Relaxed structures: LiFeN

Films of LiFeN with (100) faces were cut to different thicknesses. Each has the bulk's composition, and bare surfaces. Indices refer to the conventional cell of the ordered crystal (Pmn21). The in-plane lattice was held at the bulk's, and all atoms relaxed.

The (100) surface of LiFeN (Pmn21), 4.3 Å film, spin-polarized, relaxed in PBEsol (VASP) (doubtful):
9
Lattice="4.6107 0 0 0 4.2588 0 0 0 15.8461" pbc="T T F"
Li 4.535 2.249 6.336
N 1.401 3.464 6.464
Fe 2.266 0.712 6.761
N 3.462 1.59 7.923
Fe 2.247 2.896 7.923
Li 0.033 4.246 7.923
Fe 2.266 0.712 9.085
N 1.401 3.464 9.382
Li 4.535 2.249 9.51

The (100) surface of LiFeN (Pmn21), 5.7 Å film, spin-polarized, relaxed in PBEsol (VASP):
12
Lattice="4.6107 0 0 0 4.2588 0 0 0 17.2691" pbc="T T F"
Li 4.316 2.338 6.246
N 1.336 3.381 6.48
Fe 2.09 0.714 6.745
N 3.324 1.524 7.835
Li 4.562 4.224 7.947
Fe 2.179 2.916 7.975
Fe 2.431 0.786 9.294
Li 0.049 2.094 9.322
N 1.287 3.654 9.434
Fe 2.52 2.844 10.524
N 3.275 1.252 10.789
Li 0.294 0.209 11.024

The (100) surface of LiFeN (Pmn21), 7.1 Å film, spin-polarized, relaxed in PBEsol (VASP):
15
Lattice="4.6107 0 0 0 4.2588 0 0 0 18.6922" pbc="T T F"
Li 4.443 2.289 6.271
N 1.462 3.381 6.454
Fe 2.186 0.719 6.795
N 3.4 1.53 7.888
Li 0.006 4.229 7.899
Fe 2.251 2.921 7.964
Fe 2.451 0.809 9.346
Li 0.086 2.076 9.346
N 1.337 3.655 9.346
Fe 2.251 2.921 10.728
N 3.4 1.53 10.804
Li 0.006 4.229 10.793
Fe 2.186 0.719 11.897
N 1.462 3.381 12.238
Li 4.443 2.289 12.421
